Crystal record: Ag2InGaTeSe3 (P1)

Ag2InGaTeSe3 was derived from AgAlTe2 (I-42d) by replacing 75% of the Te by Se in an ordered pattern, then replacing Al by In, then replacing 50% of the In by Ga in an ordered pattern.

How was it computed?
HSE06: hybrid DFT (our DFT code), gave the structure
G0W0@HSE06: many-body GW (VASP), at the HSE06 geometry
r2SCAN: meta-GGA DFT (our DFT code), relaxed for itself

Computing times, on virtual CPUs of a shared AMD EPYC server
Method | k-points | One run
HSE06 (our DFT code) | 4×4×4 | 3.2 min on 2 CPUs
r2SCAN (our DFT code) | 6×6×6 | 2.5 min on 2 CPUs
mBJ (VASP) | 6×6×6 | not given
r2SCAN-L (VASP) | 6×6×6 | not given
HISS (our DFT code) | 3×3×3 | 2.8 min on 1 CPU
G0W0@HSE06 (VASP) | 2×2×2 | not given
evGW0@r2SCAN (VASP) | 2×2×2 | not given
One run is the wall time to compute the 8-atom cell from scratch, at fixed geometry with those k-points, plus any analysis of its bands, orbitals and charges, which differs between methods. Semilocal runs correct the energies, forces and stresses of HSE06 (our DFT code) and HISS (our DFT code) for a coarse k-mesh, and a single run's time leaves them out.

The G0W0@HSE06 gap is rough, as its basis and k-mesh aren't fully converged. Spin-orbit coupling is left out of the properties listed below, though the crystal holds Te.

Where are the atoms?
The crystal is triclinic (P1). Its primitive cell in POSCAR format:
Ag2InGaTeSe3
1.0
-3.0615 3.1676 5.8881
3.0806 -3.0608 5.8412
3.0658 3.065 -5.8314
Ga In Ag Se Te
1 1 2 3 1
Direct
0.2625 0.7641 0.5188
0.4885 0.5055 0.9988
0.743 0.2455 0.4786
0.0035 0.9793 0.9979
0.5953 0.6373 0.493
0.3686 0.866 0.9717
0.1438 0.1108 0.5156
0.8949 0.3914 0.0257

What is known of its stability?
At 0 K, HSE06 finds no imaginary vibration at the zone centre.

What does the calculation predict?
Property | HSE06 | G0W0@HSE06 | r2SCAN
Band gap (eV) | 1.13 | 1.26 | 0.62
Formation energy (eV/atom) | −0.518 | n/a | −0.485
Volume per atom (Å³) | 28.08 | n/a | 27.85
Harmonic-mean electron mass (m_e) | n/a | n/a | 0.078

The self-consistent evGW0@r2SCAN in the program VASP gives a band gap of 1.03 eV. Local-orbital PBEsol in the program CP2K disagrees on the band gap, giving 0.03 eV. LDA in the program GPAW disagrees on the band gap, giving 0.03 eV.